Crystal record: RbCaBr2I (Pmma)

RbCaBr2I was derived from CsPbBr2I (Pmma; itself made from CsPbBr3 by substitution) by replacing Pb by Ca, then replacing Cs by Rb.

Method
PBE: plane-wave DFT (VASP), gave the structure
HSE06@PBE: hybrid DFT (GPAW), at the PBE geometry
MACE-MPA-0: machine-learned potential, relaxed for itself

Computing times, on virtual CPUs of a shared server
Method | k-points | One run
PBE (VASP) | 3×5×3 | not given
r2SCAN+D4 (VASP) | 3×5×3 | not given
HSE06@PBE (GPAW) | 2×3×2 | 2.3 min on 4 CPUs
MACE-MPA-0 | n/a | under 1 s on 1 CPU
One run is the wall time to compute the 10-atom cell from scratch, at fixed geometry with those k-points, plus any analysis of its bands, orbitals and charges, which differs between methods.

A machine-learned potential finds that this structure, once disturbed, distorts and gains at least 19 meV per atom. Spin-orbit coupling is left out of the properties listed below, though the crystal holds I. The formation energy's elemental references include the Br2 molecule and the I2 molecule.

Structure
data_RbCaBr2I
_symmetry_space_group_name_H-M 'Pmma'
_symmetry_Int_Tables_number 51
_cell_length_a 8.457
_cell_length_b 5.705
_cell_length_c 8.492
_cell_angle_alpha 90
_cell_angle_beta 90
_cell_angle_gamma 90
loop_
_atom_site_label
_atom_site_fract_x
_atom_site_fract_y
_atom_site_fract_z
Br1 0.75 0 0.2105
Br2 0 0.5 0
I1 0 0.5 0.5
Rb1 0.25 0 0.2249
Ca1 0.75 0.5 0.2307

Properties
Method | Band gap (eV) | Formation energy (eV/atom) | Volume per atom (Å³) | Harmonic-mean electron mass (m_e)
PBE | 3.53 | −1.904 | 40.97 | 0.354
HSE06@PBE | 4.41 | n/a | n/a | n/a
MACE-MPA-0 | n/a | −1.963 | 40.94 | n/a

In PBE the gap is nearly direct; the valence edge is mainly I p. PBEsol+D3(BJ) in the program GPAW disagrees on the volume per atom, giving 36.85 Å³.

Stability
At 0 K, PBE finds it unstable, with imaginary vibration at the zone centre (down to 29i cm⁻¹).